CaHgCl4 (P-4m2)

CaHgCl4 was derived from CdHgCl4 (P-4m2; itself made from HgI2 by substitution) by replacing Cd by Ca.

We optimised the atoms and lattice with plane-wave PBE+D3(BJ) in VASP, keeping the symmetry.

Computing times, on virtual CPUs of a shared server
Method | k-points | One run
PBE+D3(BJ) (VASP) | 8×8×5 | 1.7 min on 1 CPU
One run is the wall time to compute the 6-atom cell from scratch, at fixed geometry with those k-points, plus any analysis of its bands, orbitals and charges, which differs between methods.

A machine-learned potential finds that this structure, once disturbed, distorts and gains at least 41 meV per atom. Spin-orbit coupling is left out of the properties listed below, though the crystal holds Hg.

The crystal is tetragonal (P-4m2). Its primitive cell in JSON:
{"lattice_angstrom": [[4.6421, 0.0, 0.0], [0.0, 4.6421, 0.0], [0.0, 0.0, 7.1676]], "species": ["Cl", "Cl", "Cl", "Cl", "Ca", "Hg"], "fractional": [[0.5, 0.0, 0.176], [0.5, 0.0, 0.6714], [0.0, 0.5, 0.3286], [0.0, 0.5, 0.824], [0.5, 0.5, 0.0], [0.0, 0.0, 0.5]]}

Ca has 8 Cl at 2.64 to 3.31 Å; Hg has 8 Cl at 2.63 to 3.28 Å.

Band gap (eV): PBE+D3(BJ) gives 1.43
Formation energy (eV/atom): PBE+D3(BJ) gives −1.543
Volume per atom (Å³): PBE+D3(BJ) gives 25.74
Harmonic-mean electron mass (m_e): PBE+D3(BJ) gives 0.367
Harmonic-mean hole mass (m_e): PBE+D3(BJ) gives 1.15

In PBE+D3(BJ) the gap is indirect; the valence edge is mainly Cl p; the conduction edge is mainly Hg s and Cl p.